Relaxed structures: Y2CrMoCSi2

In Y2CrMoCSi2, one Cr atom in 4 was replaced by V, Mn or W. All runs used one cell of 28 atoms, in which the atoms and the lattice relaxed.

V substituting for Cr in Y2CrMoCSi2 (Cm), 1 in 4, relaxed in r2SCAN:
28
Lattice="0 -7.5438 0 4.0913 -3.7719 -5.7736 6.7288 -3.7719 5.7713" pbc="T T T"
Y 4.087 -3.772 -5.762
C 3.765 -9.431 -4.046
C 3.765 -5.657 -4.046
Cr 5.587 -9.428 -3.633
Cr 5.587 -5.66 -3.633
Y 3.282 -7.544 -2.372
Y 3.273 -3.772 -2.371
Si 6.211 -11.316 -2.18
Si 6.231 -7.544 -2.189
Si 7.768 -11.316 -0.239
Si 7.796 -7.544 -0.238
Si 2.361 -5.668 -0.228
Si 2.361 -1.876 -0.228
Y 5.403 -9.425 0.006
Y 5.403 -5.663 0.006
Mo 8.513 -13.185 1.239
Mo 8.513 -9.446 1.239
Mo 3.08 -3.772 1.244
Mo 3.056 -7.544 1.254
C 5.028 -7.544 1.713
C 5.06 -3.772 1.713
Cr 6.894 -11.316 2.13
V 6.91 -7.544 2.148
Y 4.584 -9.435 3.397
Y 4.584 -5.652 3.397
Si 7.552 -9.461 3.596
Si 7.552 -5.626 3.596
Y 6.724 -7.544 5.767

V substituting for Cr in Y2CrMoCSi2 (Cm), 1 in 4, relaxed in PBEsol:
28
Lattice="0 -7.4482 0 4.0547 -3.7241 -5.7194 6.712 -3.7241 5.748" pbc="T T T"
Y 4.051 -3.724 -5.703
C 3.737 -9.312 -4.005
C 3.737 -5.585 -4.005
Cr 5.55 -9.306 -3.589
Cr 5.55 -5.59 -3.589
Y 3.259 -7.448 -2.343
Y 3.249 -3.724 -2.342
Si 6.169 -11.172 -2.144
Si 6.193 -7.448 -2.15
Si 7.72 -11.172 -0.221
Si 7.753 -7.448 -0.222
Si 2.34 -5.595 -0.226
Si 2.34 -1.853 -0.226
Y 10.76 -11.172 0.03
Y 5.375 -9.306 0.024
Y 5.375 -5.59 0.024
Mo 3.054 -7.448 1.248
Mo 3.078 -3.724 1.238
Mo 8.482 -13.019 1.25
Mo 8.482 -9.326 1.25
C 5.012 -7.448 1.717
C 5.043 -3.724 1.715
Cr 6.867 -11.172 2.135
V 6.882 -7.448 2.153
Y 4.571 -9.315 3.385
Y 4.571 -5.582 3.385
Si 7.521 -9.344 3.597
Si 7.521 -5.553 3.597

V substituting for Cr in Y2CrMoCSi2 (Cm), 1 in 4, relaxed in HSE06:
28
Lattice="0 -7.4816 0 4.0648 -3.7408 -5.7694 6.691 -3.7408 5.7712" pbc="T T T"
C 3.74 -9.353 -4.044
C 3.74 -5.61 -4.044
Cr 5.549 -9.351 -3.622
Cr 5.549 -5.613 -3.622
Y 3.268 -7.482 -2.378
Y 3.257 -3.741 -2.376
Si 6.172 -11.222 -2.171
Si 6.193 -7.482 -2.181
Si 7.732 -11.222 -0.245
Si 7.757 -7.482 -0.232
Si 2.359 -5.623 -0.235
Si 2.359 -1.858 -0.235
Y 5.369 -9.345 0.006
Y 10.749 -7.482 0.009
Y 5.369 -5.618 0.006
Mo 8.458 -13.071 1.251
Mo 8.458 -9.374 1.251
Mo 3.03 -7.482 1.269
Mo 3.054 -3.741 1.257
C 4.997 -7.482 1.714
C 5.027 -3.741 1.713
Cr 6.85 -11.222 2.136
V 6.867 -7.482 2.15
Y 4.561 -9.358 3.39
Y 4.561 -5.605 3.39
Si 7.506 -9.384 3.598
Si 7.506 -5.579 3.598
Y 6.686 -7.482 5.758

Mn substituting for Cr in Y2CrMoCSi2 (Cm), 1 in 4, spin-polarized, relaxed in r2SCAN:
28
Lattice="0 -7.596 0 4.127 -3.798 -5.7395 6.7408 -3.798 5.7037" pbc="T T T"
C 3.771 -9.492 -4.034
C 3.771 -5.7 -4.034
Cr 5.615 -9.483 -3.606
Cr 5.615 -5.709 -3.606
Y 3.296 -7.596 -2.365
Y 3.277 -3.798 -2.377
Si 6.25 -11.394 -2.203
Si 6.269 -7.596 -2.177
Si 7.801 -11.394 -0.252
Si 7.822 -7.596 -0.218
Si 2.374 -5.692 -0.223
Si 2.374 -1.904 -0.223
Y 5.436 -9.498 -0.011
Y 0.012 -7.596 -0.001
Y 5.436 -5.694 -0.011
Y 0.003 -3.798 -0.004
Mo 8.56 -13.277 1.195
Mo 8.56 -9.511 1.195
Mo 3.116 -7.596 1.215
Mo 3.109 -3.798 1.224
C 5.04 -7.596 1.689
C 5.081 -3.798 1.69
Cr 6.916 -11.394 2.107
Mn 6.892 -7.596 2.127
Y 4.591 -9.5 3.359
Y 4.591 -5.692 3.359
Si 7.572 -9.502 3.512
Si 7.572 -5.69 3.512

Mn substituting for Cr in Y2CrMoCSi2 (Cm), 1 in 4, spin-polarized, relaxed in PBEsol:
28
Lattice="0 -7.4554 0 4.0613 -3.7277 -5.6854 6.6826 -3.7277 5.6853" pbc="T T T"
C 3.732 -9.315 -3.989
C 3.732 -5.596 -3.989
Cr 5.545 -9.314 -3.573
Cr 5.545 -5.597 -3.573
Y 3.246 -7.455 -2.333
Y 3.243 -3.728 -2.344
Si 6.169 -11.183 -2.166
Si 6.17 -7.455 -2.145
Si 7.7 -11.183 -0.228
Si 7.689 -7.455 -0.188
Si 2.33 -5.583 -0.228
Si 2.33 -1.873 -0.228
Y 5.373 -9.326 0.007
Y 5.373 -5.585 0.007
Y 0.003 -3.728 0.002
Mo 8.459 -13.038 1.218
Mo 8.459 -9.328 1.218
Mo 3.099 -7.455 1.216
Mo 3.087 -3.728 1.226
C 5.047 -7.455 1.707
C 5.052 -3.728 1.708
Cr 6.86 -11.183 2.121
Mn 6.826 -7.455 2.124
Y 4.555 -9.323 3.358
Y 4.555 -5.587 3.358
Si 7.47 -9.297 3.505
Si 7.47 -5.614 3.505
Y 6.685 -11.183 5.678

Mn substituting for Cr in Y2CrMoCSi2 (Cm), 1 in 4, spin-polarized, relaxed in HSE06 (doubtful):
28
Lattice="0 -7.7487 0 4.1364 -3.8743 -5.6785 6.7958 -3.8743 5.6716" pbc="T T T"
C 3.726 -9.687 -4.002
C 3.726 -5.811 -4.002
Cr 5.617 -9.681 -3.534
Cr 5.617 -5.817 -3.534
Y 3.267 -7.749 -2.327
Y 3.248 -3.874 -2.345
Si 6.306 -11.623 -2.15
Si 6.333 -7.749 -2.156
Si 7.871 -11.623 -0.217
Si 7.912 -7.749 -0.214
Si 2.411 -5.814 -0.201
Si 2.411 -1.934 -0.201
Y 5.488 -9.69 0.007
Y 0.029 -7.749 0.013
Y 5.488 -5.808 0.007
Y 0.022 -3.874 0.011
Mo 8.628 -13.546 1.178
Mo 8.628 -9.7 1.178
Mo 3.153 -7.749 1.191
Mo 3.165 -3.874 1.182
C 5.018 -7.749 1.662
C 5.058 -3.874 1.664
Cr 6.961 -11.623 2.124
Mn 6.951 -7.749 2.153
Y 4.604 -9.695 3.329
Y 4.604 -5.803 3.329
Si 7.658 -9.702 3.528
Si 7.658 -5.795 3.528

W substituting for Cr in Y2CrMoCSi2 (Cm), 1 in 4, relaxed in r2SCAN:
28
Lattice="0 -7.5723 0 4.1061 -3.7862 -5.7662 6.7557 -3.7862 5.7657" pbc="T T T"
Y 4.098 -3.786 -5.741
C 3.785 -9.453 -4.041
C 3.785 -5.692 -4.041
Cr 5.604 -9.459 -3.622
Cr 5.604 -5.685 -3.622
Y 3.309 -7.572 -2.369
Y 3.293 -3.786 -2.363
Si 6.228 -11.358 -2.186
Si 6.255 -7.572 -2.191
Si 7.781 -11.358 -0.245
Si 7.836 -7.572 -0.234
Si 2.37 -5.69 -0.22
Si 2.37 -1.883 -0.22
Y 5.417 -9.468 -0.006
Y 5.417 -5.677 -0.006
Mo 8.566 -13.203 1.23
Mo 8.566 -9.514 1.23
Mo 3.058 -7.572 1.248
Mo 3.094 -3.786 1.238
C 5.013 -7.572 1.707
C 5.072 -3.786 1.71
Cr 6.908 -11.358 2.129
W 6.942 -7.572 2.175
Y 4.595 -9.474 3.399
Y 4.595 -5.671 3.399
Si 7.595 -9.528 3.602
Si 7.595 -5.617 3.602
Y 6.764 -7.572 5.743

W substituting for Cr in Y2CrMoCSi2 (Cm), 1 in 4, relaxed in PBEsol:
28
Lattice="0 -7.4757 0 4.07 -3.7378 -5.7143 6.742 -3.7378 5.7463" pbc="T T T"
Y 4.063 -3.738 -5.682
C 3.757 -9.331 -4.002
C 3.757 -5.62 -4.002
Cr 5.568 -9.335 -3.579
Cr 5.568 -5.616 -3.579
Y 3.287 -7.476 -2.341
Y 3.265 -3.738 -2.337
Si 6.185 -11.214 -2.149
Si 6.222 -7.476 -2.15
Si 7.735 -11.214 -0.228
Si 7.8 -7.476 -0.219
Si 2.351 -5.616 -0.217
Si 2.351 -1.859 -0.217
Y 5.392 -9.346 0.013
Y 5.392 -5.605 0.013
Mo 8.539 -13.034 1.244
Mo 8.539 -9.393 1.244
Mo 3.054 -7.476 1.244
Mo 3.093 -3.738 1.233
C 4.993 -7.476 1.711
C 5.056 -3.738 1.712
Cr 6.881 -11.214 2.134
W 6.915 -7.476 2.183
Y 4.583 -9.352 3.388
Y 4.583 -5.599 3.388
Si 7.569 -9.415 3.608
Si 7.569 -5.537 3.608
Y 6.752 -7.476 5.727

W substituting for Cr in Y2CrMoCSi2 (Cm), 1 in 4, relaxed in HSE06:
28
Lattice="0 -7.4998 0 4.0858 -3.7499 -5.7651 6.726 -3.7499 5.7672" pbc="T T T"
Y 4.075 -3.75 -5.739
C 3.769 -9.362 -4.041
C 3.769 -5.638 -4.041
Cr 5.573 -9.368 -3.616
Cr 5.573 -5.631 -3.616
Y 3.303 -7.5 -2.377
Y 3.283 -3.75 -2.369
Si 6.198 -11.25 -2.178
Si 6.227 -7.5 -2.184
Si 7.753 -11.25 -0.254
Si 7.805 -7.5 -0.226
Si 2.369 -5.639 -0.23
Si 2.369 -1.861 -0.23
Y 5.387 -9.374 -0.003
Y 5.387 -5.626 -0.003
Mo 8.53 -13.067 1.238
Mo 8.53 -9.433 1.238
Mo 3.034 -7.5 1.263
Mo 3.071 -3.75 1.251
C 4.978 -7.5 1.707
C 5.041 -3.75 1.71
Cr 6.868 -11.25 2.134
W 6.906 -7.5 2.175
Y 4.578 -9.385 3.395
Y 4.578 -5.614 3.395
Si 7.564 -9.443 3.603
Si 7.564 -5.556 3.603
Y 6.734 -7.5 5.735
